Sc2Pt10SbAs (I4/mmm)

Sc2Pt10SbAs was derived from ScPd5Sb (P4/mmm) by replacing Pd by Pt, then replacing 50% of the Sb by As in an ordered pattern.

Structure relaxed by r2SCAN in our DFT code. Also run on that structure: the hybrid HSE06 (our DFT code). Relaxed separately: PBEsol (our DFT code).

Computing times, on virtual CPUs of a shared AMD EPYC server
Method | k-points | One run
r2SCAN (our DFT code) | 6×6×6 | 1.7 min on 1 CPU
r2SCAN (VASP) | 6×6×6 | not given
PBEsol (our DFT code) | 6×6×6 | 65 s on 1 CPU
MS2 (VASP) | 6×6×6 | not given
HSE06 (our DFT code) | 6×6×6 | 54 s on 16 CPUs
HSEsol (our DFT code) | 6×6×6 | 47 s on 16 CPUs
One run is the wall time to compute the 14-atom cell from scratch, at fixed geometry with those k-points, plus any analysis of its bands, orbitals and charges, which differs between methods.

HSE06 tends to make a metal's bands too wide and its moments too large, so a GGA is often nearer to measurement. The density of states is a broadened average over interpolated bands, and can be 20% or more from the value at the Fermi level itself. A review of the runs doubts the density of states, as the average over energy may be far from the value at the Fermi level itself, and can even change the other way.

Property | Method and value
Formation energy (eV/atom) | r2SCAN gives −0.810, PBEsol gives −0.741
Volume per atom (Å³) | r2SCAN gives 16.79, PBEsol gives 16.50
Bulk modulus (GPa) | PBEsol gives 205
Density of states within 0.4 eV of E_F (states/eV per atom) | r2SCAN gives 0.22, HSE06 gives 0.15, PBEsol gives 0.23
Shear modulus (GPa) | PBEsol gives 73
Debye temperature from elasticity (K) | PBEsol gives 279

It has no band gap in r2SCAN. It has none in HSE06 or HSEsol either.

At 0 K, PBEsol finds no imaginary vibration at the zone centre. Its r2SCAN energy of mixing from ScPt5Sb and ScPt5As in the P4/mmm structure is +13 meV/atom.

The crystal is tetragonal (I4/mmm). Its primitive cell in POSCAR format:
Sc2Pt10SbAs
1.0
-4.0253 4.0253 0
-4.0253 -4.0253 0
4.0253 0 7.253
Sc Pt As Sb
2 10 1 1
Direct
0 0 0
0.5 0.5 0
0.9975 0.4975 0.995
0.5025 0.0025 0.005
0.3809 0.8809 0.2706
0.8897 0.3897 0.2706
0.6103 0.1103 0.7294
0.1191 0.6191 0.7294
0.8897 0.8809 0.2706
0.3809 0.3897 0.2706
0.1191 0.1103 0.7294
0.6103 0.6191 0.7294
0.25 0.75 0.5
0.75 0.25 0.5